Relaxed structures: Zn3WN4

Biaxial strain was applied to Zn3WN4 in the (100) plane. Positive strain is tensile. The atoms and the rest of the lattice relaxed, so that the only stress is the imposed one.

Zn3WN4 (I-42m), relaxed in LDA (SIESTA):
{"group": "I-42m", "cell": {"a": 4.561, "c": 9.019}, "sites": [["N", "8i", 0.2366, 0.2366, 0.6197], ["W", "2b", 0, 0, 0.5], ["Zn", "2a", 0, 0, 0], ["Zn", "4d", 0, 0.5, 0.25]]}

Zn3WN4 (I-42m), -1% biaxial strain in the (100) plane, relaxed in r2SCAN (VASP):
{"group": "I222", "cell": {"a": 4.577, "b": 4.677, "c": 9.038}, "sites": [["N", "8k", 0.2351, 0.2344, 0.3809], ["W", "2c", 0, 0, 0.5], ["Zn", "2a", 0, 0, 0], ["Zn", "4j", 0, 0.5, 0.2506]]}

Zn3WN4 (I-42m), -1% biaxial strain in the (100) plane, relaxed in PBEsol (Quantum ESPRESSO):
{"group": "I222", "cell": {"a": 4.551, "b": 4.653, "c": 8.995}, "sites": [["N", "8k", 0.2362, 0.2356, 0.3804], ["W", "2c", 0, 0, 0.5], ["Zn", "2a", 0, 0, 0], ["Zn", "4j", 0, 0.5, 0.2506]]}

Zn3WN4 (I-42m), -1% biaxial strain in the (100) plane, relaxed in LDA (SIESTA):
{"group": "I222", "cell": {"a": 4.515, "b": 4.618, "c": 8.929}, "sites": [["N", "8k", 0.2373, 0.2365, 0.38], ["W", "2c", 0, 0, 0.5], ["Zn", "2a", 0, 0, 0], ["Zn", "4j", 0, 0.5, 0.2509]]}

Zn3WN4 (I-42m), -2% biaxial strain in the (100) plane, relaxed in r2SCAN (VASP):
{"group": "I222", "cell": {"a": 4.531, "b": 4.731, "c": 8.946}, "sites": [["N", "8k", 0.2357, 0.2344, 0.3806], ["W", "2c", 0, 0, 0.5], ["Zn", "2a", 0, 0, 0], ["Zn", "4j", 0, 0.5, 0.2513]]}

Zn3WN4 (I-42m), -2% biaxial strain in the (100) plane, relaxed in PBEsol (Quantum ESPRESSO):
{"group": "I222", "cell": {"a": 4.505, "b": 4.708, "c": 8.904}, "sites": [["N", "8k", 0.2368, 0.2356, 0.3802], ["W", "2c", 0, 0, 0.5], ["Zn", "2a", 0, 0, 0], ["Zn", "4j", 0, 0.5, 0.2513]]}

Zn3WN4 (I-42m), -2% biaxial strain in the (100) plane, relaxed in LDA (SIESTA):
{"group": "I222", "cell": {"a": 4.47, "b": 4.674, "c": 8.839}, "sites": [["N", "8k", 0.238, 0.2364, 0.3798], ["W", "2c", 0, 0, 0.5], ["Zn", "2a", 0, 0, 0], ["Zn", "4j", 0, 0.5, 0.2517]]}

Zn3WN4 (I-42m), -3% biaxial strain in the (100) plane, relaxed in r2SCAN (VASP):
{"group": "I222", "cell": {"a": 4.485, "b": 4.784, "c": 8.855}, "sites": [["N", "8k", 0.2365, 0.2343, 0.3804], ["W", "2c", 0, 0, 0.5], ["Zn", "2a", 0, 0, 0], ["Zn", "4j", 0, 0.5, 0.2523]]}

Zn3WN4 (I-42m), -3% biaxial strain in the (100) plane, relaxed in PBEsol (Quantum ESPRESSO):
{"group": "I222", "cell": {"a": 4.459, "b": 4.763, "c": 8.813}, "sites": [["N", "8k", 0.2374, 0.2356, 0.3799], ["W", "2c", 0, 0, 0.5], ["Zn", "2a", 0, 0, 0], ["Zn", "4j", 0, 0.5, 0.252]]}

Zn3WN4 (I-42m), -3% biaxial strain in the (100) plane, relaxed in LDA (SIESTA):
{"group": "I222", "cell": {"a": 4.424, "b": 4.729, "c": 8.749}, "sites": [["N", "8k", 0.2387, 0.2363, 0.3796], ["W", "2c", 0, 0, 0.5], ["Zn", "2a", 0, 0, 0], ["Zn", "4j", 0, 0.5, 0.2526]]}

Zn3WN4 (I-42m), -3% biaxial strain in the (100) plane, other dimensions held, relaxed in r2SCAN (VASP):
{"group": "I222", "cell": {"a": 4.485, "b": 4.623, "c": 8.855}, "sites": [["N", "8k", 0.2377, 0.2367, 0.3798], ["W", "2c", 0, 0, 0.5], ["Zn", "2a", 0, 0, 0], ["Zn", "4j", 0, 0.5, 0.251]]}

Zn3WN4 (I-42m), -3% biaxial strain in the (100) plane, other dimensions held, relaxed in PBEsol (Quantum ESPRESSO):
{"group": "I222", "cell": {"a": 4.459, "b": 4.597, "c": 8.813}, "sites": [["N", "8k", 0.2389, 0.2379, 0.3793], ["W", "2c", 0, 0, 0.5], ["Zn", "2a", 0, 0, 0], ["Zn", "4j", 0, 0.5, 0.251]]}

Zn3WN4 (I-42m), -3% biaxial strain in the (100) plane, other dimensions held, relaxed in LDA (SIESTA):
{"group": "I222", "cell": {"a": 4.424, "b": 4.561, "c": 8.749}, "sites": [["N", "8k", 0.24, 0.2388, 0.379], ["W", "2c", 0, 0, 0.5], ["Zn", "2a", 0, 0, 0], ["Zn", "4j", 0, 0.5, 0.2512]]}
